Relaxed structures: HfVSi2O7

Hydrostatic pressure was applied to HfVSi2O7. The atoms and the lattice relaxed at each pressure.

HfVSi2O7 (C2), spin-polarized, relaxed in BEEF-vdW (VASP):
{"group": "C2", "cell": {"a": 6.602, "b": 8.572, "c": 4.76, "beta": 102.3}, "sites": [["Hf", "2a", 0, 0.0014, 0], ["O", "2b", 0, 0.6699, 0.5], ["O", "4c", 0.1128, 0.1843, 0.2825], ["O", "4c", 0.2193, 0.8435, 0.2142], ["O", "4c", 0.2495, 0.5302, 0.2141], ["Si", "4c", 0.2203, 0.6839, 0.4076], ["V", "2a", 0, 0.3737, 0]]}

HfVSi2O7 (C2), at 1.5 GPa, spin-polarized, relaxed in HSE06 (our DFT code):
{"group": "C2", "cell": {"a": 6.51, "b": 8.49, "c": 4.702, "beta": 102.11}, "sites": [["Hf", "2a", 0, 0.9989, 0], ["O", "2b", 0, 0.676, 0.5], ["O", "4c", 0.1109, 0.1834, 0.2814], ["O", "4c", 0.2242, 0.8433, 0.2137], ["O", "4c", 0.248, 0.5292, 0.2159], ["Si", "4c", 0.2227, 0.6843, 0.4081], ["V", "2a", 0, 0.3736, 0]]}

HfVSi2O7 (C2), at 1.5 GPa, spin-polarized, relaxed in PBEsol (our DFT code):
{"group": "C2", "cell": {"a": 6.449, "b": 8.39, "c": 4.733, "beta": 101.74}, "sites": [["Hf", "2a", 0, 0.9978, 0], ["O", "2b", 0, 0.6896, 0.5], ["O", "4c", 0.1076, 0.1826, 0.2828], ["O", "4c", 0.2321, 0.8441, 0.2073], ["O", "4c", 0.2437, 0.5244, 0.2177], ["Si", "4c", 0.2254, 0.6848, 0.4065], ["V", "2a", 0, 0.3698, 0]]}

HfVSi2O7 (C2), at 1.5 GPa, spin-polarized, relaxed in r2SCAN (our DFT code):
{"group": "C2", "cell": {"a": 6.518, "b": 8.449, "c": 4.701, "beta": 102.0}, "sites": [["Hf", "2a", 0, 0.9984, 0], ["O", "2b", 0, 0.6772, 0.5], ["O", "4c", 0.1111, 0.1839, 0.2806], ["O", "4c", 0.2259, 0.8435, 0.2132], ["O", "4c", 0.2487, 0.5278, 0.2183], ["Si", "4c", 0.223, 0.6843, 0.4091], ["V", "2a", 0, 0.3742, 0]]}

HfVSi2O7 (C2), at 1.5 GPa, spin-polarized, relaxed in BEEF-vdW (VASP):
{"group": "C2", "cell": {"a": 6.582, "b": 8.534, "c": 4.746, "beta": 102.21}, "sites": [["Hf", "2a", 0, 0.0007, 0], ["O", "2b", 0, 0.6716, 0.5], ["O", "4c", 0.1123, 0.1843, 0.2818], ["O", "4c", 0.221, 0.8437, 0.2139], ["O", "4c", 0.2496, 0.5292, 0.2155], ["Si", "4c", 0.2211, 0.684, 0.4081], ["V", "2a", 0, 0.3742, 0]]}

HfVSi2O7 (C2), at 1.5 GPa, spin-polarized, relaxed in HISS (our DFT code):
{"group": "C2", "cell": {"a": 6.504, "b": 8.473, "c": 4.681, "beta": 102.12}, "sites": [["Hf", "2a", 0, 0.9987, 0], ["O", "2b", 0, 0.6742, 0.5], ["O", "4c", 0.1117, 0.1835, 0.2811], ["O", "4c", 0.2232, 0.843, 0.2153], ["O", "4c", 0.2489, 0.5301, 0.2162], ["Si", "4c", 0.2224, 0.6841, 0.4091], ["V", "2a", 0, 0.3747, 0]]}

HfVSi2O7 (C2), at 3 GPa, spin-polarized, relaxed in HSE06 (our DFT code):
{"group": "C2", "cell": {"a": 6.492, "b": 8.456, "c": 4.69, "beta": 102.01}, "sites": [["Hf", "2a", 0, 0.9982, 0], ["O", "2b", 0, 0.6774, 0.5], ["O", "4c", 0.1105, 0.1834, 0.2807], ["O", "4c", 0.2257, 0.8436, 0.2137], ["O", "4c", 0.2481, 0.5283, 0.2173], ["Si", "4c", 0.2234, 0.6843, 0.4087], ["V", "2a", 0, 0.3739, 0]]}

HfVSi2O7 (C2), at 3 GPa, spin-polarized, relaxed in PBEsol (our DFT code):
{"group": "C2", "cell": {"a": 6.435, "b": 8.35, "c": 4.721, "beta": 101.63}, "sites": [["Hf", "2a", 0, 0.9969, 0], ["O", "2b", 0, 0.6911, 0.5], ["O", "4c", 0.1073, 0.1826, 0.282], ["O", "4c", 0.2335, 0.8444, 0.2076], ["O", "4c", 0.244, 0.5234, 0.2193], ["Si", "4c", 0.2261, 0.6848, 0.4073], ["V", "2a", 0, 0.3704, 0]]}

HfVSi2O7 (C2), at 3 GPa, spin-polarized, relaxed in r2SCAN (our DFT code):
{"group": "C2", "cell": {"a": 6.502, "b": 8.413, "c": 4.689, "beta": 101.9}, "sites": [["Hf", "2a", 0, 0.9976, 0], ["O", "2b", 0, 0.6786, 0.5], ["O", "4c", 0.1108, 0.184, 0.2798], ["O", "4c", 0.2274, 0.8438, 0.2133], ["O", "4c", 0.249, 0.5269, 0.2199], ["Si", "4c", 0.2237, 0.6843, 0.4098], ["V", "2a", 0, 0.3747, 0]]}

HfVSi2O7 (C2), at 3 GPa, spin-polarized, relaxed in BEEF-vdW (VASP):
{"group": "C2", "cell": {"a": 6.563, "b": 8.496, "c": 4.733, "beta": 102.12}, "sites": [["Hf", "2a", 0, 0.9999, 0], ["O", "2b", 0, 0.6731, 0.5], ["O", "4c", 0.1118, 0.1844, 0.281], ["O", "4c", 0.2226, 0.8439, 0.2137], ["O", "4c", 0.2498, 0.5283, 0.2171], ["Si", "4c", 0.2218, 0.6841, 0.4087], ["V", "2a", 0, 0.3746, 0]]}

HfVSi2O7 (C2), at 3 GPa, spin-polarized, relaxed in HISS (our DFT code):
{"group": "C2", "cell": {"a": 6.488, "b": 8.44, "c": 4.669, "beta": 102.02}, "sites": [["Hf", "2a", 0, 0.998, 0], ["O", "2b", 0, 0.6755, 0.5], ["O", "4c", 0.1113, 0.1835, 0.2804], ["O", "4c", 0.2246, 0.8432, 0.2153], ["O", "4c", 0.249, 0.5292, 0.2176], ["Si", "4c", 0.2231, 0.6842, 0.4096], ["V", "2a", 0, 0.3751, 0]]}

HfVSi2O7 (C2), at 4.5 GPa, spin-polarized, relaxed in HSE06 (our DFT code):
{"group": "C2", "cell": {"a": 6.476, "b": 8.422, "c": 4.678, "beta": 101.91}, "sites": [["Hf", "2a", 0, 0.9975, 0], ["O", "2b", 0, 0.6788, 0.5], ["O", "4c", 0.1101, 0.1834, 0.28], ["O", "4c", 0.2271, 0.8438, 0.2138], ["O", "4c", 0.2482, 0.5275, 0.2188], ["Si", "4c", 0.2241, 0.6844, 0.4093], ["V", "2a", 0, 0.3743, 0]]}

HfVSi2O7 (C2), at 4.5 GPa, spin-polarized, relaxed in PBEsol (our DFT code):
{"group": "C2", "cell": {"a": 6.422, "b": 8.31, "c": 4.708, "beta": 101.51}, "sites": [["Hf", "2a", 0, 0.9959, 0], ["O", "2b", 0, 0.6927, 0.5], ["O", "4c", 0.1071, 0.1826, 0.281], ["O", "4c", 0.2349, 0.8448, 0.2081], ["O", "4c", 0.2443, 0.5225, 0.2211], ["Si", "4c", 0.2268, 0.6848, 0.4083], ["V", "2a", 0, 0.3711, 0]]}

HfVSi2O7 (C2), at 4.5 GPa, spin-polarized, relaxed in r2SCAN (our DFT code):
{"group": "C2", "cell": {"a": 6.488, "b": 8.375, "c": 4.677, "beta": 101.79}, "sites": [["Hf", "2a", 0, 0.9968, 0], ["O", "2b", 0, 0.68, 0.5], ["O", "4c", 0.1105, 0.184, 0.2789], ["O", "4c", 0.2288, 0.8441, 0.2134], ["O", "4c", 0.2493, 0.526, 0.2216], ["Si", "4c", 0.2244, 0.6844, 0.4106], ["V", "2a", 0, 0.3752, 0]]}

HfVSi2O7 (C2), at 4.5 GPa, spin-polarized, relaxed in BEEF-vdW (VASP):
{"group": "C2", "cell": {"a": 6.545, "b": 8.459, "c": 4.72, "beta": 102.01}, "sites": [["Hf", "2a", 0, 0.9992, 0], ["O", "2b", 0, 0.6747, 0.5], ["O", "4c", 0.1114, 0.1844, 0.2803], ["O", "4c", 0.2242, 0.8442, 0.2136], ["O", "4c", 0.25, 0.0273, 0.7813], ["Si", "4c", 0.2226, 0.6841, 0.4093], ["V", "2a", 0, 0.375, 0]]}

HfVSi2O7 (C2), at 4.5 GPa, spin-polarized, relaxed in HISS (our DFT code):
{"group": "C2", "cell": {"a": 6.473, "b": 8.407, "c": 4.658, "beta": 101.93}, "sites": [["Hf", "2a", 0, 0.9973, 0], ["O", "2b", 0, 0.6767, 0.5], ["O", "4c", 0.111, 0.1835, 0.2796], ["O", "4c", 0.226, 0.8435, 0.2154], ["O", "4c", 0.2492, 0.5284, 0.219], ["Si", "4c", 0.2237, 0.6843, 0.4103], ["V", "2a", 0, 0.3755, 0]]}
